Relaxed structures: Fe2AlB2

The amount of Zn in Fe2AlB2 was varied, by putting it in place of one Al atom in cells of 50 and 25 atoms. In each cell the atoms and the lattice relaxed.

Zn substituting for Al in Fe2AlB2 (Cmmm), 10% Zn, spin-polarized, relaxed in PBEsol:
{"group": "C2/m", "cell": {"a": 11.565, "b": 10.99, "c": 8.047, "beta": 119.61}, "sites": [["Al", "2c", 0, 0, 0.5], ["Al", "4i", 0.1004, 0.5, 0.7004], ["Al", "4i", 0.1005, 0.5, 0.2002], ["Al", "4i", 0.1983, 0, 0.9007], ["Al", "4i", 0.1986, 0, 0.3974], ["B", "4g", 0, 0.2049, 0], ["B", "4h", 0, 0.2061, 0.5], ["B", "8j", 0.0999, 0.2942, 0.1997], ["B", "8j", 0.0999, 0.2944, 0.6999], ["B", "8j", 0.1998, 0.2056, 0.9001], ["B", "8j", 0.2, 0.2059, 0.4001], ["Fe", "8j", 0.0002, 0.1486, 0.2522], ["Fe", "8j", 0.0999, 0.3535, 0.9501], ["Fe", "8j", 0.1003, 0.3537, 0.4505], ["Fe", "8j", 0.1998, 0.1464, 0.6496], ["Fe", "8j", 0.2017, 0.1486, 0.1515], ["Zn", "2a", 0, 0, 0]]}

Zn substituting for Al in Fe2AlB2 (Cmmm), 20% Zn, spin-polarized, relaxed in PBEsol:
{"group": "C2/m", "cell": {"a": 6.31, "b": 10.986, "c": 6.422, "beta": 91.34}, "sites": [["Al", "4i", 0.1027, 0, 0.8015], ["Al", "4i", 0.1993, 0.5, 0.6021], ["B", "4g", 0, 0.296, 0], ["B", "8j", 0.1005, 0.2061, 0.8004], ["B", "8j", 0.2003, 0.2944, 0.6001], ["Fe", "4h", 0, 0.1465, 0.5], ["Fe", "8j", 0.1004, 0.3517, 0.3032], ["Fe", "8j", 0.197, 0.1487, 0.1009], ["Zn", "2b", 0, 0.5, 0]]}
